Relaxed structures: BeSiP2

In BeSiP2, one P atom in 32 was replaced by N or S. All runs used one cell of 64 atoms, in which the atoms and the lattice relaxed.

N substituting for P in BeSiP2 (I-42d), 1 in 32, relaxed in r2SCAN:
{"group": "C2", "cell": {"a": 22.652, "b": 10.172, "c": 10.169, "beta": 116.57}, "sites": [["Be", "4c", 0.052, 0.5843, 0.6556], ["Be", "4c", 0.0623, 0.0601, 0.1908], ["Be", "4c", 0.0625, 0.562, 0.1882], ["Be", "4c", 0.0626, 0.0619, 0.6882], ["Be", "4c", 0.1858, 0.8108, 0.3146], ["Be", "4c", 0.1862, 0.3154, 0.8099], ["Be", "4c", 0.1872, 0.8124, 0.8132], ["Be", "4c", 0.1875, 0.3111, 0.3123], ["N", "2b", 0, 0.6982, 0.5], ["P", "2a", 0, 0.1814, 0], ["P", "2a", 0, 0.6801, 0], ["P", "2b", 0, 0.1799, 0.5], ["P", "4c", 0.0001, 0.9375, 0.7437], ["P", "4c", 0.0001, 0.4492, 0.7453], ["P", "4c", 0.1213, 0.6866, 0.3722], ["P", "4c", 0.1216, 0.4436, 0.6293], ["P", "4c", 0.1224, 0.9322, 0.6314], ["P", "4c", 0.1227, 0.6872, 0.8617], ["P", "4c", 0.1247, 0.9366, 0.1328], ["P", "4c", 0.125, 0.1865, 0.3693], ["P", "4c", 0.1251, 0.1876, 0.8678], ["P", "4c", 0.1252, 0.4376, 0.1317], ["P", "4c", 0.2497, 0.6939, 0.7499], ["P", "4c", 0.2499, 0.9286, 0.5003], ["P", "4c", 0.2499, 0.1933, 0.7493], ["P", "4c", 0.2499, 0.4302, 0.9991], ["Si", "4c", 0.0541, 0.7972, 0.4466], ["Si", "4c", 0.0623, 0.313, 0.4372], ["Si", "4c", 0.0625, 0.3149, 0.9351], ["Si", "4c", 0.0627, 0.8123, 0.9373], ["Si", "4c", 0.1862, 0.0582, 0.5621], ["Si", "4c", 0.1867, 0.5628, 0.0589], ["Si", "4c", 0.1872, 0.5611, 0.5621], ["Si", "4c", 0.1873, 0.0623, 0.0629]]}

S substituting for P in BeSiP2 (I-42d), 1 in 32, relaxed in r2SCAN:
{"group": "C2", "cell": {"a": 22.773, "b": 10.232, "c": 10.232, "beta": 116.69}, "sites": [["Be", "4c", 0.0623, 0.5617, 0.1864], ["Be", "4c", 0.0624, 0.0633, 0.687], ["Be", "4c", 0.0626, 0.0627, 0.1877], ["Be", "4c", 0.0631, 0.5605, 0.69], ["Be", "4c", 0.1873, 0.3128, 0.8125], ["Be", "4c", 0.1874, 0.8128, 0.3123], ["Be", "4c", 0.1874, 0.3123, 0.3123], ["Be", "4c", 0.1878, 0.8118, 0.813], ["P", "2a", 0, 0.181, 0], ["P", "2a", 0, 0.6801, 0], ["P", "2b", 0, 0.1806, 0.5], ["P", "4c", 0.0003, 0.4443, 0.2505], ["P", "4c", 0.0007, 0.944, 0.7506], ["P", "4c", 0.1245, 0.4383, 0.631], ["P", "4c", 0.1248, 0.6875, 0.8676], ["P", "4c", 0.1248, 0.6854, 0.368], ["P", "4c", 0.1248, 0.9377, 0.1319], ["P", "4c", 0.1249, 0.1872, 0.8678], ["P", "4c", 0.125, 0.1872, 0.3681], ["P", "4c", 0.125, 0.9374, 0.6329], ["P", "4c", 0.125, 0.4375, 0.1317], ["P", "4c", 0.2498, 0.1945, 0.2496], ["P", "4c", 0.2499, 0.9302, 0.0001], ["P", "4c", 0.2499, 0.6944, 0.2497], ["P", "4c", 0.25, 0.43, 0.4999], ["S", "2b", 0, 0.6872, 0.5], ["Si", "4c", 0.0625, 0.3119, 0.4375], ["Si", "4c", 0.0627, 0.8118, 0.9385], ["Si", "4c", 0.0627, 0.3125, 0.9376], ["Si", "4c", 0.0648, 0.8168, 0.4349], ["Si", "4c", 0.1874, 0.0624, 0.0623], ["Si", "4c", 0.1876, 0.5619, 0.0623], ["Si", "4c", 0.1877, 0.0625, 0.5624], ["Si", "4c", 0.1881, 0.5622, 0.5639]]}

S substituting for P in BeSiP2 (I-42d), 1 in 32, relaxed in PBEsol:
{"group": "C2", "cell": {"a": 22.683, "b": 10.183, "c": 10.184, "beta": 116.67}, "sites": [["Be", "4c", 0.0622, 0.9365, 0.6863], ["Be", "4c", 0.0624, 0.9369, 0.1879], ["Be", "4c", 0.0624, 0.4382, 0.1869], ["Be", "4c", 0.0626, 0.4376, 0.6877], ["Be", "4c", 0.1872, 0.6879, 0.3122], ["Be", "4c", 0.1873, 0.1877, 0.8123], ["Be", "4c", 0.1873, 0.6872, 0.8122], ["Be", "4c", 0.1878, 0.1868, 0.313], ["P", "2a", 0, 0.5542, 0], ["P", "2b", 0, 0.0536, 0.5], ["P", "2b", 0, 0.5546, 0.5], ["P", "4c", 0.0004, 0.8208, 0.7507], ["P", "4c", 0.0008, 0.3205, 0.2508], ["P", "4c", 0.1244, 0.8135, 0.1323], ["P", "4c", 0.1247, 0.0625, 0.3658], ["P", "4c", 0.1248, 0.3127, 0.6334], ["P", "4c", 0.1249, 0.06, 0.8664], ["P", "4c", 0.1249, 0.5622, 0.3663], ["P", "4c", 0.125, 0.562, 0.8667], ["P", "4c", 0.1251, 0.3124, 0.1347], ["P", "4c", 0.1251, 0.8125, 0.6332], ["P", "4c", 0.2498, 0.571, 0.7496], ["P", "4c", 0.2499, 0.3037, 0.5002], ["P", "4c", 0.2499, 0.0709, 0.7496], ["P", "4c", 0.25, 0.8033, 0.9998], ["S", "2a", 0, 0.0609, 0], ["Si", "4c", 0.0625, 0.6868, 0.9375], ["Si", "4c", 0.0627, 0.1867, 0.4387], ["Si", "4c", 0.0627, 0.6876, 0.4375], ["Si", "4c", 0.065, 0.1918, 0.9348], ["Si", "4c", 0.1874, 0.4374, 0.5624], ["Si", "4c", 0.1876, 0.9369, 0.562], ["Si", "4c", 0.1878, 0.4374, 0.0624], ["Si", "4c", 0.1882, 0.937, 0.064]]}
